Relaxed structures: TaTi3N4

One point defect at a time was put into TaTi3N4: Ta-on-Ti antisite (site 1 of 2); Ta-on-Ti antisite (site 2 of 2); Ta vacancy. The perfect cell has 32 atoms. Its lattice was held, and the atoms relaxed.

A neutral Ta-on-Ti antisite (site 1 of 2) in TaTi3N4 (P-3m1), 32-atom cell, relaxed in PBE (VASP):
{"group": "P3m1", "cell": {"a": 5.869, "c": 10.926}, "sites": [["N", "1b", "1/3", "2/3", 0.1152], ["N", "1b", "1/3", "2/3", 0.3703], ["N", "1c", "2/3", "1/3", 0.6322], ["N", "1c", "2/3", "1/3", 0.8826], ["N", "3d", 0.167, 0.334, 0.8824], ["N", "3d", 0.1672, 0.3343, 0.6323], ["N", "3d", 0.3331, 0.1665, 0.1161], ["N", "3d", 0.3335, 0.1667, 0.3691], ["Ta", "1a", 0, 0, 0.2422], ["Ta", "1a", 0, 0, 0.5035], ["Ta", "3d", 0.0003, 0.5002, 0.5009], ["Ti", "1a", 0, 0, 0.7578], ["Ti", "1a", 0, 0, 0.9951], ["Ti", "3d", 0.0002, 0.5001, 0.9992], ["Ti", "3d", 0.0047, 0.5024, 0.2421], ["Ti", "3d", 0.5, 0, 0.7582]]}

A neutral Ta-on-Ti antisite (site 2 of 2) in TaTi3N4 (P-3m1), 32-atom cell, relaxed in PBE (VASP):
{"group": "P-3m1", "cell": {"a": 5.869, "c": 10.926}, "sites": [["N", "2d", "1/3", "2/3", 0.1173], ["N", "2d", "1/3", "2/3", 0.3692], ["N", "6i", 0.1669, 0.3338, 0.6305], ["N", "6i", 0.1675, 0.335, 0.8806], ["Ta", "1a", 0, 0, 0], ["Ta", "1b", 0, 0, 0.5], ["Ta", "3f", 0, 0.5, 0.5], ["Ti", "2c", 0, 0, 0.2465], ["Ti", "3e", 0, 0.5, 0], ["Ti", "6i", 0.0005, 0.5003, 0.2432]]}

A neutral Ta vacancy in TaTi3N4 (P-3m1), 32-atom cell, relaxed in PBE (VASP):
{"group": "P-3m1", "cell": {"a": 5.869, "c": 10.926}, "sites": [["N", "2d", "1/3", "2/3", 0.117], ["N", "2d", "1/3", "2/3", 0.3727], ["N", "6i", 0.1662, 0.3324, 0.8797], ["N", "6i", 0.1748, 0.3495, 0.6288], ["Ta", "3f", 0, 0.5, 0.5], ["Ti", "1a", 0, 0, 0], ["Ti", "2c", 0, 0, 0.2623], ["Ti", "3e", 0, 0.5, 0], ["Ti", "6i", 0.004, 0.502, 0.7552]]}
